Relaxed structures: YPt3

In YPt3, every Y atom was replaced by Sc or Mn. Each began in the structure of YPt3, and the atoms and the lattice relaxed within its symmetry.

YPt3 (Pm-3m), relaxed in PBEsol (VASP):
{"group": "Pm-3m", "cell": {"a": 4.061}, "sites": [["Pt", "3c", 0, 0.5, 0.5], ["Y", "1a", 0, 0, 0]]}

YPt3 (Pm-3m), relaxed in PBE (GPAW):
{"group": "Pm-3m", "cell": {"a": 4.119}, "sites": [["Pt", "3c", 0, 0.5, 0.5], ["Y", "1a", 0, 0, 0]]}

YPt3 (Pm-3m), relaxed in r2SCAN+rVV10 (VASP):
{"group": "Pm-3m", "cell": {"a": 4.087}, "sites": [["Pt", "3c", 0, 0.5, 0.5], ["Y", "1a", 0, 0, 0]]}

ScPt3 (Pm-3m), relaxed in PBEsol (VASP):
{"group": "Pm-3m", "cell": {"a": 3.953}, "sites": [["Pt", "3c", 0, 0.5, 0.5], ["Sc", "1a", 0, 0, 0]]}

MnPt3 (Pm-3m), spin-polarized, relaxed in r2SCAN+rVV10 (VASP):
{"group": "Pm-3m", "cell": {"a": 3.902}, "sites": [["Mn", "1a", 0, 0, 0], ["Pt", "3c", 0, 0.5, 0.5]]}

ScPt3 (Pm-3m), held on the lattice of YPt3, relaxed in PBEsol (VASP):
{"group": "Pm-3m", "cell": {"a": 4.061}, "sites": [["Pt", "3c", 0, 0.5, 0.5], ["Sc", "1a", 0, 0, 0]]}

ScPt3 (Pm-3m), held on the lattice of YPt3, relaxed in PBE (GPAW):
{"group": "Pm-3m", "cell": {"a": 4.119}, "sites": [["Pt", "3c", 0, 0.5, 0.5], ["Sc", "1a", 0, 0, 0]]}
